Relaxed structures: Mn3N2

In Mn3N2, one Mn atom in 24 (5-fold site) was replaced by Ti or Ge. All runs used one cell of 40 atoms, in which the atoms and the lattice relaxed.

Mn3N2 (P4/mmm), spin-polarized, relaxed in r2SCAN+rVV10:
{"group": "P4/mmm", "cell": {"a": 2.941, "c": 12.031}, "sites": [["Mn", "1a", 0, 0, 0], ["Mn", "1d", 0.5, 0.5, 0.5], ["Mn", "2g", 0, 0, 0.3346], ["Mn", "2h", 0.5, 0.5, 0.1663], ["N", "2g", 0, 0, 0.1607], ["N", "2h", 0.5, 0.5, 0.3394]]}

Ti substituting for Mn (5-fold site) in Mn3N2 (P4/mmm), 1 in 24, spin-polarized, relaxed in r2SCAN:
{"group": "I4mm", "cell": {"a": 5.928, "c": 24.14}, "sites": [["Mn", "2a", 0, 0, 0.0001], ["Mn", "2a", 0, 0, 0.1664], ["Mn", "2a", 0, 0, 0.4992], ["Mn", "2a", 0, 0, 0.6668], ["Mn", "2a", 0, 0, 0.8343], ["Mn", "4b", 0, 0.5, 0], ["Mn", "4b", 0, 0.5, 0.1667], ["Mn", "4b", 0, 0.5, 0.3328], ["Mn", "8c", 0.2475, 0.2475, 0.9182], ["Mn", "8c", 0.2479, 0.2479, 0.2498], ["Mn", "8c", 0.2499, 0.2499, 0.5826], ["N", "2a", 0, 0, 0.0798], ["N", "2a", 0, 0, 0.4188], ["N", "2a", 0, 0, 0.5797], ["N", "2a", 0, 0, 0.9198], ["N", "4b", 0, 0.5, 0.0801], ["N", "4b", 0, 0.5, 0.4201], ["N", "8c", 0.2474, 0.2474, 0.3299], ["N", "8c", 0.2482, 0.2482, 0.1696], ["Ti", "2a", 0, 0, 0.3356]]}

Ti substituting for Mn (5-fold site) in Mn3N2 (P4/mmm), 1 in 24, spin-polarized, relaxed in PBEsol:
{"group": "I4mm", "cell": {"a": 5.639, "c": 23.187}, "sites": [["Mn", "2a", 0, 0, 0.0001], ["Mn", "2a", 0, 0, 0.1708], ["Mn", "2a", 0, 0, 0.328], ["Mn", "2a", 0, 0, 0.5002], ["Mn", "2a", 0, 0, 0.6703], ["Mn", "4b", 0, 0.5, 0.0001], ["Mn", "4b", 0, 0.5, 0.1706], ["Mn", "4b", 0, 0.5, 0.3286], ["Mn", "8c", 0.2474, 0.2474, 0.4219], ["Mn", "8c", 0.2481, 0.2481, 0.7495], ["Mn", "8c", 0.2498, 0.2498, 0.5788], ["N", "2a", 0, 0, 0.0814], ["N", "2a", 0, 0, 0.4184], ["N", "2a", 0, 0, 0.5813], ["N", "2a", 0, 0, 0.9197], ["N", "4b", 0, 0.5, 0.0815], ["N", "4b", 0, 0.5, 0.4185], ["N", "8c", 0.2438, 0.2438, 0.3314], ["N", "8c", 0.2499, 0.2499, 0.1683], ["Ti", "2a", 0, 0, 0.8321]]}

Ti substituting for Mn (5-fold site) in Mn3N2 (P4/mmm), 1 in 24, spin-polarized, relaxed in r2SCAN+rVV10:
{"group": "I4mm", "cell": {"a": 5.896, "c": 24.055}, "sites": [["Mn", "2a", 0, 0, 0.0001], ["Mn", "2a", 0, 0, 0.1665], ["Mn", "2a", 0, 0, 0.4993], ["Mn", "2a", 0, 0, 0.6669], ["Mn", "2a", 0, 0, 0.8342], ["Mn", "4b", 0, 0.5, 0], ["Mn", "4b", 0, 0.5, 0.167], ["Mn", "4b", 0, 0.5, 0.3325], ["Mn", "8c", 0.2477, 0.2477, 0.2498], ["Mn", "8c", 0.2478, 0.2478, 0.9183], ["Mn", "8c", 0.25, 0.25, 0.5824], ["N", "2a", 0, 0, 0.08], ["N", "2a", 0, 0, 0.4189], ["N", "2a", 0, 0, 0.5799], ["N", "2a", 0, 0, 0.9197], ["N", "4b", 0, 0.5, 0.0803], ["N", "4b", 0, 0.5, 0.42], ["N", "8c", 0.2484, 0.2484, 0.33], ["N", "8c", 0.2485, 0.2485, 0.1695], ["Ti", "2a", 0, 0, 0.3351]]}

Ge substituting for Mn (5-fold site) in Mn3N2 (P4/mmm), 1 in 24, spin-polarized, relaxed in r2SCAN:
{"group": "I4mm", "cell": {"a": 5.944, "c": 24.122}, "sites": [["Ge", "2a", 0, 0, 0.8284], ["Mn", "2a", 0, 0, 0.1663], ["Mn", "2a", 0, 0, 0.3326], ["Mn", "2a", 0, 0, 0.4999], ["Mn", "2a", 0, 0, 0.6661], ["Mn", "2a", 0, 0, 0.9984], ["Mn", "4b", 0, 0.5, 0.0005], ["Mn", "4b", 0, 0.5, 0.1669], ["Mn", "4b", 0, 0.5, 0.3345], ["Mn", "8c", 0.2486, 0.2486, 0.4189], ["Mn", "8c", 0.2498, 0.2498, 0.2497], ["Mn", "8c", 0.25, 0.25, 0.5827], ["N", "2a", 0, 0, 0.0789], ["N", "2a", 0, 0, 0.4193], ["N", "2a", 0, 0, 0.5795], ["N", "2a", 0, 0, 0.9163], ["N", "4b", 0, 0.5, 0.0804], ["N", "4b", 0, 0.5, 0.4207], ["N", "8c", 0.2418, 0.2418, 0.831], ["N", "8c", 0.2483, 0.2483, 0.6696]]}

Ge substituting for Mn (5-fold site) in Mn3N2 (P4/mmm), 1 in 24, spin-polarized, relaxed in PBEsol (doubtful: this method may have relaxed the cell to another structure than the given one):
{"group": "I4mm", "cell": {"a": 5.637, "c": 23.257}, "sites": [["Ge", "2a", 0, 0, 0.3044], ["Mn", "2a", 0, 0, 0.1696], ["Mn", "2a", 0, 0, 0.5004], ["Mn", "2a", 0, 0, 0.6694], ["Mn", "2a", 0, 0, 0.8292], ["Mn", "2a", 0, 0, 0.9991], ["Mn", "4b", 0, 0.5, 0.0013], ["Mn", "4b", 0, 0.5, 0.172], ["Mn", "4b", 0, 0.5, 0.333], ["Mn", "8c", 0.2356, 0.2356, 0.7497], ["Mn", "8c", 0.2471, 0.2471, 0.4219], ["Mn", "8c", 0.2499, 0.2499, 0.0793], ["N", "2a", 0, 0, 0.0802], ["N", "2a", 0, 0, 0.4201], ["N", "2a", 0, 0, 0.5816], ["N", "2a", 0, 0, 0.9173], ["N", "4b", 0, 0.5, 0.0826], ["N", "4b", 0, 0.5, 0.4205], ["N", "8c", 0.2493, 0.2493, 0.6687], ["N", "8c", 0.2495, 0.2495, 0.3329]]}

Ge substituting for Mn (5-fold site) in Mn3N2 (P4/mmm), 1 in 24, spin-polarized, relaxed in r2SCAN+rVV10:
{"group": "I4mm", "cell": {"a": 5.904, "c": 24.047}, "sites": [["Ge", "2a", 0, 0, 0.326], ["Mn", "2a", 0, 0, 0.1663], ["Mn", "2a", 0, 0, 0.4985], ["Mn", "2a", 0, 0, 0.6666], ["Mn", "2a", 0, 0, 0.8324], ["Mn", "2a", 0, 0, 0.9999], ["Mn", "4b", 0, 0.5, 0.0006], ["Mn", "4b", 0, 0.5, 0.1673], ["Mn", "4b", 0, 0.5, 0.3344], ["Mn", "8c", 0.2492, 0.2492, 0.9191], ["Mn", "8c", 0.2496, 0.2496, 0.7497], ["Mn", "8c", 0.25, 0.25, 0.0826], ["N", "2a", 0, 0, 0.0797], ["N", "2a", 0, 0, 0.4164], ["N", "2a", 0, 0, 0.5792], ["N", "2a", 0, 0, 0.9192], ["N", "4b", 0, 0.5, 0.0806], ["N", "4b", 0, 0.5, 0.4206], ["N", "8c", 0.2429, 0.2429, 0.3313], ["N", "8c", 0.2487, 0.2487, 0.1696]]}
